Crystal record: La8PdSn2 (C2/m)

The starting structure is a calculated one from the Alexandria database (agm003528892).

Method
We optimised the atoms and lattice with plane-wave PBEsol, keeping the symmetry. We then ran the hybrid HSE06 on the result. For comparison we relaxed it with the machine-learned potential PET-OMat-S and r2SCAN.

Computing times, on virtual CPUs of a shared AMD EPYC server
Method | k-points | One run
PBEsol | 6×5×6 | 1.9 min on 1 CPU
r2SCAN | 6×5×6 | 66 s on 2 CPUs
HSE06 | 6×5×6 | 90 s on 12 CPUs
PET-OMat-S | n/a | under 1 s on 1 CPU
One run is the wall time to compute the 11-atom cell from scratch, at fixed geometry with those k-points, plus any analysis of its bands, orbitals and charges, which differs between methods.

HSE06 tends to make a metal's bands too wide and its moments too large, so a GGA is often nearer to measurement. The density of states is a broadened average over interpolated bands, and can be 20% or more from the value at the Fermi level itself.

Properties
Property | PBEsol | HSE06 | PET-OMat-S | r2SCAN
Formation energy (eV/atom) | −0.466 | n/a | −0.458 | −0.529
Volume per atom (Å³) | 30.34 | n/a | 32.44 | 32.68
Bulk modulus (GPa) | 45 | n/a | 37 | 38
Density of states within 0.4 eV of E_F (states/eV per atom) | 1.17 | 0.80 | n/a | 1.04
Shear modulus (GPa) | 13 | n/a | 12 | 12
Debye temperature from elasticity (K) | 145 | n/a | 142 | 142

It has no band gap in PBEsol, and the states at the Fermi level are mainly La d. It has none in HSE06 either.

Stability
At 0 K, PBEsol finds no imaginary vibration at the zone centre.

Structure
The crystal is monoclinic (C2/m). Its primitive cell in fractional coordinates:
a, b, c = 5.404, 6.868, 9.986 Å; α, β, γ = 109.89°, 105.7°, 90°
Pd 0 0 0
Sn 0.3288 0.2877 0.6576
Sn 0.6712 0.7123 0.3424
La 0.0892 0.4397 0.1784
La 0.9108 0.5603 0.8216
La 0.1502 0.9622 0.3005
La 0.8498 0.0378 0.6995
La 0.2844 0.7123 0.5688
La 0.7156 0.2877 0.4312
La 0.4947 0.2226 0.9895
La 0.5053 0.7774 0.0105